Relaxed structures: Ge

In pure Ge, one Ge atom in 32 (site 1 of 2) was replaced by Al, Si or Ga. All runs used one cell of 32 atoms, in which the atoms and the lattice relaxed.

Ge (R-3), relaxed in PBE (CP2K):
{"group": "R-3", "cell": {"a": 10.062, "c": 5.996}, "sites": [["Ge", "6c", 0, 0, 0.2851], ["Ge", "18f", 0.0372, 0.7702, 0.2398]]}

Al substituting for Ge (site 1 of 2) in Ge (R-3), 1 in 32, relaxed in PBEsol (GPAW):
{"group": "R3", "cell": {"a": 9.863, "c": 23.415}, "sites": [["Al", "3a", 0, 0, 0.8149], ["Ge", "3a", 0, 0, 0.07], ["Ge", "3a", 0, 0, 0.1786], ["Ge", "3a", 0, 0, 0.3214], ["Ge", "3a", 0, 0, 0.4298], ["Ge", "3a", 0, 0, 0.5726], ["Ge", "3a", 0, 0, 0.6813], ["Ge", "3a", 0, 0, 0.9252], ["Ge", "9b", 0.0315, 0.7658, 0.8075], ["Ge", "9b", 0.0347, 0.769, 0.5589], ["Ge", "9b", 0.0351, 0.7688, 0.3097], ["Ge", "9b", 0.0434, 0.7753, 0.06], ["Ge", "9b", 0.0992, 0.4012, 0.1089], ["Ge", "9b", 0.1041, 0.3994, 0.3576], ["Ge", "9b", 0.1067, 0.4014, 0.608], ["Ge", "9b", 0.107, 0.3972, 0.858]]}

Al substituting for Ge (site 1 of 2) in Ge (R-3), 1 in 32, relaxed in PBE (CP2K):
{"group": "R3", "cell": {"a": 10.062, "c": 23.903}, "sites": [["Al", "3a", 0, 0, 0.816], ["Ge", "3a", 0, 0, 0.0703], ["Ge", "3a", 0, 0, 0.1786], ["Ge", "3a", 0, 0, 0.3216], ["Ge", "3a", 0, 0, 0.4296], ["Ge", "3a", 0, 0, 0.573], ["Ge", "3a", 0, 0, 0.6815], ["Ge", "3a", 0, 0, 0.9255], ["Ge", "9b", 0.0319, 0.7674, 0.8086], ["Ge", "9b", 0.035, 0.7684, 0.3106], ["Ge", "9b", 0.0351, 0.7689, 0.5598], ["Ge", "9b", 0.0411, 0.7735, 0.061], ["Ge", "9b", 0.1, 0.4002, 0.1076], ["Ge", "9b", 0.1038, 0.3989, 0.3566], ["Ge", "9b", 0.1061, 0.401, 0.6069], ["Ge", "9b", 0.1064, 0.3972, 0.8569]]}

Si substituting for Ge (site 1 of 2) in Ge (R-3), 1 in 32, relaxed in PBE (CP2K):
{"group": "R3", "cell": {"a": 10.035, "c": 23.966}, "sites": [["Ge", "3a", 0, 0, 0.0718], ["Ge", "3a", 0, 0, 0.1789], ["Ge", "3a", 0, 0, 0.3215], ["Ge", "3a", 0, 0, 0.4288], ["Ge", "3a", 0, 0, 0.5712], ["Ge", "3a", 0, 0, 0.6789], ["Ge", "3a", 0, 0, 0.9269], ["Ge", "9b", 0.0332, 0.7668, 0.0603], ["Ge", "9b", 0.0362, 0.7758, 0.8101], ["Ge", "9b", 0.0364, 0.7694, 0.3097], ["Ge", "9b", 0.0386, 0.7704, 0.5597], ["Ge", "9b", 0.1027, 0.3985, 0.3568], ["Ge", "9b", 0.103, 0.4001, 0.6067], ["Ge", "9b", 0.1034, 0.3991, 0.8566], ["Ge", "9b", 0.1053, 0.3987, 0.1066], ["Si", "3a", 0, 0, 0.8226]]}

Ga substituting for Ge (site 1 of 2) in Ge (R-3), 1 in 32, relaxed in PBEsol (GPAW):
{"group": "R3", "cell": {"a": 9.854, "c": 23.438}, "sites": [["Ga", "3a", 0, 0, 0.8187], ["Ge", "3a", 0, 0, 0.0698], ["Ge", "3a", 0, 0, 0.1785], ["Ge", "3a", 0, 0, 0.3211], ["Ge", "3a", 0, 0, 0.4295], ["Ge", "3a", 0, 0, 0.5724], ["Ge", "3a", 0, 0, 0.6806], ["Ge", "3a", 0, 0, 0.9278], ["Ge", "9b", 0.0327, 0.7687, 0.8076], ["Ge", "9b", 0.0347, 0.7689, 0.5584], ["Ge", "9b", 0.0358, 0.7691, 0.3093], ["Ge", "9b", 0.041, 0.7732, 0.0597], ["Ge", "9b", 0.1005, 0.4006, 0.1086], ["Ge", "9b", 0.104, 0.3998, 0.3577], ["Ge", "9b", 0.106, 0.4002, 0.6078], ["Ge", "9b", 0.1065, 0.3978, 0.8579]]}
